Rb2ZnGeTe4 (I-42m)

The starting structure is a calculated one, made by putting other elements into a structure from the Materials Project or the Crystallography Open Database and relaxing it with the learned potential PET-OMat.

How was it computed?
HSE06: hybrid DFT (our DFT code), gave the structure
r2SCAN: meta-GGA DFT (our DFT code), relaxed for itself
PET-OMAD-S: machine-learned potential, relaxed for itself

Computing times, on virtual CPUs of a shared AMD EPYC server
Method | k-points | One run
HSE06 (our DFT code) | 5×5×5 | 82 s on 6 CPUs
r2SCAN (our DFT code) | 5×5×5 | 78 s on 1 CPU
MS2 (GPAW) | 5×5×5 | not given
OFR2 (VASP) | 5×5×5 | not given
PBE0 (our DFT code) | 2×2×2 | 50 s on 1 CPU
PET-OMAD-S | n/a | under 1 s on 1 CPU
One run is the wall time to compute the 8-atom cell from scratch, at fixed geometry with those k-points, plus any analysis of its bands, orbitals and charges, which differs between methods. Semilocal runs correct the energies, forces and stresses of PBE0 (our DFT code) for a coarse k-mesh, and a single run's time leaves them out.

Spin-orbit coupling is left out of the properties listed below, though the crystal holds Te.

What does the calculation predict?
Property | HSE06 | r2SCAN | PET-OMAD-S
Band gap (eV) | 1.38 | 0.86 | n/a
Formation energy (eV/atom) | −0.699 | −0.729 | −0.559
Volume per atom (Å³) | 35.19 | 34.72 | 32.81
Bulk modulus (GPa) | n/a | n/a | 20
Harmonic-mean electron mass (m_e) | n/a | 0.375 | n/a
Harmonic-mean hole mass (m_e) | n/a | 0.69 | n/a

In HSE06 the gap is indirect. PBE0 typically makes a semiconductor's gap 0.5 eV too wide. The hybrid PBE0 in our DFT code disagrees on the band gap, giving 2.05 eV. Local-orbital LDA in the program CP2K disagrees on the band gap, giving 0.28 eV.

What is known of its stability?
At 0 K, HSE06 finds no imaginary vibration at the zone centre.

Where are the atoms?
The crystal is tetragonal (I-42m). Its primitive cell in extended XYZ format, in Å:
8
Lattice="-4.45 4.45 3.554 4.45 -4.45 3.554 4.45 4.45 -3.554" pbc="T T T"
Zn 0 0 0
Ge 0 0 3.554
Rb 4.45 0 0
Rb 0 4.45 0
Te 1.399 1.399 5.247
Te -1.399 1.399 1.861
Te 3.051 3.051 1.693
Te 1.399 -1.399 1.861